Crystal record: Ta5MoCN5 (P3m1)

This crystal was modelled from Ta5VCN5 (P3m1; itself made from TaN by substitution) by replacing V by Mo.

Method
The geometry is from r2SCAN (500 eV cutoff) under symmetry constraints. Values from the hybrid HSE06 follow a separate relaxation.

Computing times, on virtual CPUs of a shared AMD EPYC server
Method | k-points | One run
r2SCAN | 12×12×2 | 58 s on 1 CPU
r2SCAN+SOC | 12×12×2 | 2.4 min on 6 CPUs
HSE06 | 11×11×2 | 78 s on 4 CPUs
PBEsol+DMFT (w2dynamics) | 16×16×2 | not given
One run is the wall time to compute the 12-atom cell from scratch, at fixed geometry with those k-points, plus any analysis of its bands, orbitals and charges, which differs between methods. DMFT's k-points and times are for primitive cells, which can have fewer atoms, and one run covers its bands and all the iterations of its loop.

The formation energy's elemental references include diamond-cubic C. The resistivity is only the part that phonons cause in a perfect, ordered crystal, by the Boltzmann equation with harmonic phonons and no thermal expansion. In tests, half of 74 compounds measured 1.1 to 2 times r2SCAN's value, or 1.2 to 2.1 times PBEsol's, in part from their defects. A quarter measured more, carbides often several times as much, and a few about a third less than was computed. Spin-orbit coupling is left out, and can matter with Ta: in tests with Ta, W, Re, Ir and Pt, leaving it out put the resistivity 4 to 36% low. The mean over directions is the inverse of the mean conductivity, and is near a polycrystal's value. HSE06 tends to make a metal's bands too wide and its moments too large, so a GGA is often nearer to measurement.

Structure
The crystal is trigonal (P3m1). Its primitive cell in fractional coordinates:
a, b, c = 2.947, 2.947, 17.183 Å; α, β, γ = 90°, 90°, 120°
C 0 0 0.5005
N 0 0 0.9984
N 0 0 0.1637
N 0 0 0.3302
N 0 0 0.6715
N 0 0 0.8357
Mo 0.3333 0.6667 0.9166
Ta 0.3333 0.6667 0.0813
Ta 0.3333 0.6667 0.249
Ta 0.3333 0.6667 0.418
Ta 0.3333 0.6667 0.5829
Ta 0.3333 0.6667 0.7521

Stability
At 0 K, r2SCAN finds no imaginary vibration in a supercell of 600 atoms, though the machine-learned potential SevenNet-0 finds it unstable, with imaginary vibration in a supercell of 48 atoms (down to 110i cm⁻¹).

Properties
Method | Formation energy (eV/atom) | Volume per atom (Å³) | Resistivity from phonons at 300 K (mean over directions), in μΩ cm
r2SCAN | −1.021 | 10.77 | 53.9
HSE06 | −0.958 | 10.65 | n/a

It has no band gap in r2SCAN, and the states at the Fermi level are mainly Ta d and Mo d. It has none in HSE06 either. PBEsol in a DFT program disagrees on the resistivity from phonons at 300 K (mean over directions), giving 40.3 μΩ cm. Dynamical mean-field theory (PBEsol+DMFT in w2dynamics; U = 3.7 eV and J = 0.53 eV on Mo d; a static U of 6 eV on N p) describes the paramagnet at 600 K. Such results depend on U and J, and some true Mott insulators stay metals. The paramagnet is a Fermi liquid. It has a mass enhancement of 1.0 and no large unscreened d moment.